Nb4CoCuAl4 (Amm2)

This crystal was derived from Ti2CoAl2 (Imm2; itself made from Al by substitution) by replacing 50% of the Co by Cu in an ordered pattern, then replacing Ti by Nb.

Method
Structure relaxed by r2SCAN in a DFT program. Relaxed separately: the hybrid HISS, PBEsol and the machine-learned potential PET-OMat-S.

Computing times, on virtual CPUs of a shared AMD EPYC server
Method | k-points | One run
r2SCAN | 7×8×7 | 2 min on 1 CPU
PBEsol | 7×8×7 | 71 s on 1 CPU
HISS | 7×8×7 | 1.9 min on 8 CPUs
PET-OMat-S | n/a | under 1 s on 1 CPU
One run is the wall time to compute the 10-atom cell from scratch, at fixed geometry with those k-points, plus any analysis of its bands, orbitals and charges, which differs between methods.

The properties listed below are for a state with no moment on Co. HISS tends to make a metal's bands too wide and its moments too large, so a GGA is often nearer to measurement. HISS is a doubly range-separated hybrid on PBE, with exact exchange only at middle range. The density of states is a broadened average over interpolated bands, and can be 20% or more from the value at the Fermi level itself.

Structure
The crystal is orthorhombic (Amm2). Its primitive cell in fractional coordinates:
a, b, c = 4.02, 4.014, 9.644 Å; α, β, γ = 90°, 102.03°, 90°
Al 0.9965 0 0.9931
Al 0.4971 0.5 0.9942
Al 0.2159 0 0.4317
Al 0.7158 0.5 0.4317
Nb 0.3876 0 0.7753
Nb 0.8882 0.5 0.7765
Nb 0.1074 0.5 0.2149
Nb 0.6101 0 0.2201
Cu 0.291 0.5 0.5819
Co 0.7903 0 0.5807

Properties
Property | Method and value
Formation energy (eV/atom) | r2SCAN gives −0.296, PBEsol gives −0.281, PET-OMat-S gives −0.276
Volume per atom (Å³) | r2SCAN gives 15.22, HISS gives 15.04, PBEsol gives 14.99, PET-OMat-S gives 15.54
Bulk modulus (GPa) | PBEsol gives 163, PET-OMat-S gives 148
Density of states at E_F (states/eV per atom) | r2SCAN gives 0.66, HISS gives 0.42, PBEsol gives 0.68
Shear modulus (GPa) | PBEsol gives 71, PET-OMat-S gives 68
Debye temperature from elasticity (K) | PBEsol gives 440, PET-OMat-S gives 433

It has no band gap in r2SCAN, and the states at the Fermi level are mainly Nb d and Co d. It has none in HISS either.

Stability
At 0 K, r2SCAN finds no imaginary vibration at the zone centre.